Ti5Cu3Pt2 (P3m1)

This crystal was derived from Ti5Cu3Al2 (P3m1; itself made from Ti by substitution) by replacing Al by Pt.

Structure relaxed by r2SCAN in our DFT code. Also run on that structure: the hybrid HSE06 (our DFT code). Relaxed separately: PBEsol (our DFT code) and the machine-learned potential PET-OMat-S.

Computing times, on virtual CPUs of a shared AMD EPYC server
Method | k-points | One run
r2SCAN (our DFT code) | 13×13×2 | 83 s on 1 CPU
r2SCAN (VASP) | 13×13×2 | not given
PBEsol (our DFT code) | 13×13×2 | 57 s on 1 CPU
r2SCAN (our DFT code, second run) | 13×13×2 | 73 s on 1 CPU
mBEEF (VASP) | 13×13×2 | not given
HSE06 (our DFT code) | 12×12×2 | 89 s on 8 CPUs
PET-OMat-S | n/a | under 1 s on 1 CPU
One run is the wall time to compute the 10-atom cell from scratch, at fixed geometry with those k-points, plus any analysis of its bands, orbitals and charges, which differs between methods.

HSE06 tends to make a metal's bands too wide and its moments too large, so a GGA is often nearer to measurement. The density of states is a broadened average over interpolated bands, and can be 20% or more from the value at the Fermi level itself.

The crystal is trigonal (P3m1). Its primitive cell in extended XYZ format, in Å:
10
Lattice="2.8414 0 0 -1.4207 2.4607 0 0 0 21.5907" pbc="T T T"
Pt 0 1.64 1.113
Pt 0 1.64 14.059
Ti 0 1.64 5.36
Ti 0 1.64 9.664
Ti 1.421 0.82 11.915
Ti 0 1.64 18.314
Ti 1.421 0.82 20.567
Cu 1.421 0.82 3.257
Cu 1.421 0.82 7.504
Cu 1.421 0.82 16.201

At 0 K, PET-OMat-S finds no imaginary vibration in a supercell of 40 atoms.

Method | Formation energy (eV/atom) | Volume per atom (Å³) | Bulk modulus (GPa) | Density of states at E_F (states/eV per atom)
r2SCAN | −0.131 | 15.10 | n/a | 0.80
HSE06 | n/a | n/a | n/a | 0.52
PBEsol | −0.132 | 14.71 | n/a | 0.91
PET-OMat-S | −0.150 | 15.25 | 128 | n/a

It has no band gap in r2SCAN, and the states at the Fermi level are mainly Ti d. It has none in HSE06 either.